BaYLi2O5 (P4/mmm)

This crystal was built from BaYCu2O5 (P4/mmm) by replacing Cu by Li.

VASP relaxed the cell in PBE, with PBE PAW potentials (Li_sv, O, Y_sv, Ba_sv_GW), a 520 eV cutoff, Gaussian smearing of 0.1 eV. A copy was also relaxed with the machine-learned potential MACE-MPA-0.

Computing times, on virtual CPUs of a shared server
Method | k-points | One run
PBE (VASP) | 8×8×4 | 4 min on 1 CPU
MACE-MPA-0 | n/a | under 1 s on 1 CPU
One run is the wall time to compute the 9-atom cell from scratch, at fixed geometry with those k-points, plus any analysis of its bands, orbitals and charges, which differs between methods.

A machine-learned potential finds that this structure, once disturbed, distorts and gains at least 8 meV per atom. The density of states is a broadened average over interpolated bands, and can be 20% or more from the value at the Fermi level itself.

Tetragonal, P4/mmm (No. 123), with a = 3.773 Å, c = 7.869 Å
O 4i (0, 1/2, 0.183), 1b (0, 0, 1/2)
Li 2g (0, 0, 0.257)
Y 1c (1/2, 1/2, 0)
Ba 1d (1/2, 1/2, 1/2)

Formation energy (eV/atom): PBE gives −2.000, MACE-MPA-0 gives −2.120
Volume per atom (Å³): PBE gives 12.44, MACE-MPA-0 gives 12.53
Density of states at E_F (states/eV per atom): PBE gives 1.06

It has no band gap in PBE, and the states at the Fermi level are mainly O p.

At 0 K, MACE-MPA-0 finds almost no stiffness against one strain.